Relaxed structures: CoSb6Te2

Hydrostatic pressure was applied to CoSb6Te2. The atoms and the lattice relaxed at each pressure.

CoSb6Te2 (P-62m), unstable to distortion according to a learned potential, relaxed in LDA:
{"group": "P-62m", "cell": {"a": 8.233, "c": 3.846}, "sites": [["Co", "1a", 0, 0, 0], ["Sb", "3f", 0, 0.6544, 0], ["Sb", "3g", 0, 0.226, 0.5], ["Te", "2d", "1/3", "2/3", 0.5]]}

CoSb6Te2 (P-62m), at 1 GPa, relaxed in LDA:
{"group": "P-62m", "cell": {"a": 8.197, "c": 3.812}, "sites": [["Co", "1a", 0, 0, 0], ["Sb", "3f", 0, 0.652, 0], ["Sb", "3g", 0, 0.2271, 0.5], ["Te", "2d", "1/3", "2/3", 0.5]]}

CoSb6Te2 (P-62m), at 2 GPa, relaxed in LDA:
{"group": "P-62m", "cell": {"a": 8.16, "c": 3.785}, "sites": [["Co", "1a", 0, 0, 0], ["Sb", "3f", 0, 0.6502, 0], ["Sb", "3g", 0, 0.2281, 0.5], ["Te", "2d", "1/3", "2/3", 0.5]]}

CoSb6Te2 (P-62m), at 3 GPa, relaxed in LDA:
{"group": "P-62m", "cell": {"a": 8.127, "c": 3.76}, "sites": [["Co", "1a", 0, 0, 0], ["Sb", "3f", 0, 0.6486, 0], ["Sb", "3g", 0, 0.2291, 0.5], ["Te", "2d", "1/3", "2/3", 0.5]]}

CoSb6Te2 (P-62m), at 4 GPa, relaxed in LDA:
{"group": "P-62m", "cell": {"a": 8.097, "c": 3.737}, "sites": [["Co", "1a", 0, 0, 0], ["Sb", "3f", 0, 0.6471, 0], ["Sb", "3g", 0, 0.2299, 0.5], ["Te", "2d", "1/3", "2/3", 0.5]]}
